Relaxed structures: PtSSe

In a sheet of PtSSe, a fraction x of the Se atoms was replaced by Te. Every composition used one cell of 9 atoms with 3 of these sites, and the atoms and the in-plane lattice relaxed.

A sheet of Pt3S3TeSe2, relaxed in PBE (Quantum ESPRESSO):
9
Lattice="0 6.4134 0 -5.5542 -3.2067 0 0 0 15.62" pbc="T T F"
S -5.524 -3.189 6.529
S -3.703 -0.035 6.529
S -1.882 3.224 6.529
Pt -1.828 -1.055 7.727
Pt -3.703 2.111 7.727
Pt -0.023 2.151 7.727
Se -1.851 1.069 9.038
Se 0 4.276 9.038
Te -3.703 -2.138 9.241

A sheet of Pt3S3Te2Se, relaxed in PBE (Quantum ESPRESSO):
9
Lattice="0 6.5008 0 -5.6299 -3.2504 0 0 0 15.6602" pbc="T T F"
S -3.753 0.037 6.541
S -0.032 -0.018 6.541
S -1.845 3.232 6.541
Pt -5.603 -1.099 7.732
Pt -1.903 -1.099 7.732
Pt -3.753 2.198 7.732
Se -3.753 -2.167 9.011
Te -1.877 1.083 9.215
Te 0 4.334 9.215

A sheet of PtSTe, relaxed in PBE (Quantum ESPRESSO):
9
Lattice="0 6.5963 0 -5.7126 -3.2982 0 0 0 15.7005" pbc="T T F"
S -3.808 0 6.554
S 0 0 6.554
S -1.904 3.298 6.554
Pt -1.904 -1.099 7.74
Pt -3.808 2.199 7.74
Pt 0 2.199 7.74
Te -3.808 -2.199 9.186
Te -1.904 1.099 9.186
Te 0 4.398 9.186
